Relaxed structures: Mg4SnSiO8

In Mg4SnSiO8, every Si atom was replaced by Ti or Zr. Each began in the structure of Mg4SnSiO8, and the atoms and the lattice relaxed within its symmetry.

Mg4ZrSnO8 (F-43m), relaxed in r2SCAN (VASP):
{"group": "F-43m", "cell": {"a": 8.596}, "sites": [["Mg", "16e", 0.124, 0.124, 0.876], ["O", "16e", 0.1172, 0.1172, 0.1172], ["O", "16e", 0.1328, 0.1328, 0.6328], ["Sn", "4b", 0, 0, 0.5], ["Zr", "4c", 0.25, 0.25, 0.25]]}

Mg4TiSnO8 (F-43m), held on the lattice of Mg4SnSiO8, relaxed in PBEsol (VASP):
{"group": "F-43m", "cell": {"a": 8.355}, "sites": [["Mg", "16e", 0.125, 0.125, 0.875], ["O", "16e", 0.1234, 0.1234, 0.1234], ["O", "16e", 0.1341, 0.1341, 0.6341], ["Sn", "4b", 0, 0, 0.5], ["Ti", "4c", 0.25, 0.25, 0.25]]}

Mg4TiSnO8 (F-43m), held on the lattice of Mg4SnSiO8, relaxed in r2SCAN (VASP):
{"group": "F-43m", "cell": {"a": 8.338}, "sites": [["Mg", "16e", 0.1252, 0.1252, 0.8748], ["O", "16e", 0.1229, 0.1229, 0.1229], ["O", "16e", 0.1341, 0.1341, 0.6341], ["Sn", "4b", 0, 0, 0.5], ["Ti", "4c", 0.25, 0.25, 0.25]]}
